Relaxed structures: Ta6CrOsRu4

Hydrostatic pressure was applied to Ta6CrOsRu4. The atoms and the lattice relaxed at each pressure.

Ta6CrOsRu4 (Immm), relaxed in r2SCAN:
{"group": "Immm", "cell": {"a": 4.389, "b": 6.421, "c": 13.233}, "sites": [["Cr", "2b", 0, 0.5, 0.5], ["Os", "2c", 0, 0, 0.5], ["Ru", "4i", 0, 0, 0.1733], ["Ru", "4j", 0, 0.5, 0.1644], ["Ta", "4g", 0, 0.2401, 0], ["Ta", "8l", 0, 0.2565, 0.3369]]}

Ta6CrOsRu4 (Immm), at 1.5 GPa, relaxed in r2SCAN:
{"group": "Immm", "cell": {"a": 4.382, "b": 6.406, "c": 13.215}, "sites": [["Cr", "2b", 0, 0.5, 0.5], ["Os", "2c", 0, 0, 0.5], ["Ru", "4i", 0, 0, 0.1735], ["Ru", "4j", 0, 0.5, 0.1645], ["Ta", "4g", 0, 0.2399, 0], ["Ta", "8l", 0, 0.2567, 0.337]]}

Ta6CrOsRu4 (Immm), at 1.5 GPa, relaxed in PBEsol:
{"group": "Immm", "cell": {"a": 4.356, "b": 6.381, "c": 13.146}, "sites": [["Cr", "2b", 0, 0.5, 0.5], ["Os", "2c", 0, 0, 0.5], ["Ru", "4i", 0, 0, 0.1743], ["Ru", "4j", 0, 0.5, 0.1637], ["Ta", "4g", 0, 0.2388, 0], ["Ta", "8l", 0, 0.2572, 0.337]]}

Ta6CrOsRu4 (Immm), at 1.5 GPa, relaxed in HSE06:
{"group": "Immm", "cell": {"a": 4.395, "b": 6.311, "c": 13.275}, "sites": [["Cr", "2b", 0, 0.5, 0.5], ["Os", "2c", 0, 0, 0.5], ["Ru", "4i", 0, 0, 0.1745], ["Ru", "4j", 0, 0.5, 0.1657], ["Ta", "4g", 0, 0.2382, 0], ["Ta", "8l", 0, 0.2573, 0.3384]]}

Ta6CrOsRu4 (Immm), at 3 GPa, relaxed in r2SCAN:
{"group": "Immm", "cell": {"a": 4.375, "b": 6.393, "c": 13.19}, "sites": [["Cr", "2b", 0, 0.5, 0.5], ["Os", "2c", 0, 0, 0.5], ["Ru", "4i", 0, 0, 0.1734], ["Ru", "4j", 0, 0.5, 0.1645], ["Ta", "4g", 0, 0.2398, 0], ["Ta", "8l", 0, 0.2566, 0.337]]}

Ta6CrOsRu4 (Immm), at 3 GPa, relaxed in PBEsol:
{"group": "Immm", "cell": {"a": 4.35, "b": 6.367, "c": 13.124}, "sites": [["Cr", "2b", 0, 0.5, 0.5], ["Os", "2c", 0, 0, 0.5], ["Ru", "4i", 0, 0, 0.1744], ["Ru", "4j", 0, 0.5, 0.1638], ["Ta", "4g", 0, 0.2387, 0], ["Ta", "8l", 0, 0.2573, 0.337]]}

Ta6CrOsRu4 (Immm), at 3 GPa, relaxed in HSE06:
{"group": "Immm", "cell": {"a": 4.388, "b": 6.299, "c": 13.253}, "sites": [["Cr", "2b", 0, 0.5, 0.5], ["Os", "2c", 0, 0, 0.5], ["Ru", "4i", 0, 0, 0.1745], ["Ru", "4j", 0, 0.5, 0.1658], ["Ta", "4g", 0, 0.2381, 0], ["Ta", "8l", 0, 0.2573, 0.3384]]}

Ta6CrOsRu4 (Immm), at 6 GPa, relaxed in r2SCAN:
{"group": "Immm", "cell": {"a": 4.362, "b": 6.364, "c": 13.152}, "sites": [["Cr", "2b", 0, 0.5, 0.5], ["Os", "2c", 0, 0, 0.5], ["Ru", "4i", 0, 0, 0.1735], ["Ru", "4j", 0, 0.5, 0.1645], ["Ta", "4g", 0, 0.2396, 0], ["Ta", "8l", 0, 0.2568, 0.337]]}

Ta6CrOsRu4 (Immm), at 6 GPa, relaxed in PBEsol:
{"group": "Immm", "cell": {"a": 4.336, "b": 6.342, "c": 13.083}, "sites": [["Cr", "2b", 0, 0.5, 0.5], ["Os", "2c", 0, 0, 0.5], ["Ru", "4i", 0, 0, 0.1744], ["Ru", "4j", 0, 0.5, 0.1638], ["Ta", "4g", 0, 0.2384, 0], ["Ta", "8l", 0, 0.2574, 0.3371]]}

Ta6CrOsRu4 (Immm), at 6 GPa, relaxed in HSE06:
{"group": "Immm", "cell": {"a": 4.374, "b": 6.278, "c": 13.205}, "sites": [["Cr", "2b", 0, 0.5, 0.5], ["Os", "2c", 0, 0, 0.5], ["Ru", "4i", 0, 0, 0.1744], ["Ru", "4j", 0, 0.5, 0.1661], ["Ta", "4g", 0, 0.2381, 0], ["Ta", "8l", 0, 0.2573, 0.3385]]}
